Relaxed structures: MgO

Films of MgO with (11-20) faces were cut to different thicknesses. Each has the bulk's composition, and bare surfaces. The in-plane lattice was held at the bulk's, and all atoms relaxed.

The (11-20) surface of MgO (P63/mmc), 5.2 Å film, relaxed in PBEsol:
12
Lattice="4.1941 0 0 0 6.0517 0 0 0 16.4914" pbc="T T F"
O 1.049 1.02 6.498
O 3.146 5.031 6.498
Mg 3.146 0.95 6.571
Mg 1.049 5.101 6.571
Mg 1.049 2.02 8.246
O 3.146 2.023 8.246
O 1.049 4.029 8.246
Mg 3.146 4.032 8.246
Mg 3.146 0.95 9.921
Mg 1.049 5.101 9.921
O 1.049 1.02 9.993
O 3.146 5.031 9.993

The (11-20) surface of MgO (P63/mmc), 7.0 Å film, relaxed in PBEsol:
16
Lattice="4.1941 0 0 0 6.0517 0 0 0 18.2371" pbc="T T F"
O 1.049 1.019 6.496
O 3.146 5.033 6.496
Mg 3.146 0.95 6.576
Mg 1.049 5.102 6.576
Mg 1.049 2.02 8.228
Mg 3.146 4.031 8.228
O 3.146 2.018 8.252
O 1.049 4.033 8.252
O 1.049 1.008 9.985
Mg 3.146 1.006 10.009
Mg 1.049 5.046 10.009
O 3.146 5.044 9.985
O 3.146 2.007 11.742
Mg 1.049 2.076 11.661
O 1.049 4.045 11.742
Mg 3.146 3.976 11.661

The (11-20) surface of MgO (P63/mmc), 8.7 Å film, relaxed in PBEsol:
20
Lattice="4.1941 0 0 0 6.0517 0 0 0 19.9828" pbc="T T F"
O 1.049 1.019 6.496
O 3.146 5.033 6.496
Mg 3.146 0.95 6.573
Mg 1.049 5.101 6.573
Mg 1.049 2.019 8.231
O 3.146 2.02 8.249
O 1.049 4.032 8.249
Mg 3.146 4.033 8.231
O 1.049 1.012 9.991
Mg 3.146 1.007 9.991
Mg 1.049 5.045 9.991
O 3.146 5.039 9.991
O 3.146 2.02 11.734
O 1.049 4.032 11.734
Mg 1.049 2.019 11.751
Mg 3.146 4.033 11.751
Mg 3.146 0.95 13.409
Mg 1.049 5.101 13.409
O 1.049 1.019 13.487
O 3.146 5.033 13.487

The (11-20) surface of MgO (P63/mmc), 10.5 Å film, relaxed in PBEsol:
24
Lattice="4.1941 0 0 0 6.0517 0 0 0 21.7285" pbc="T T F"
O 1.049 1.019 6.495
O 3.146 5.033 6.495
Mg 3.146 0.95 6.573
Mg 1.049 5.101 6.573
Mg 1.049 2.019 8.23
O 3.146 2.02 8.249
O 1.049 4.032 8.249
Mg 3.146 4.033 8.23
O 1.049 1.011 9.988
Mg 3.146 1.007 9.994
Mg 1.049 5.044 9.994
O 3.146 5.041 9.988
Mg 1.049 2.018 11.734
O 3.146 2.015 11.741
O 1.049 4.036 11.741
Mg 3.146 4.033 11.734
O 1.049 1.006 13.48
Mg 3.146 1.007 13.499
Mg 1.049 5.045 13.499
O 3.146 5.046 13.48
O 3.146 2.007 15.234
Mg 1.049 2.076 15.155
O 1.049 4.045 15.234
Mg 3.146 3.976 15.155
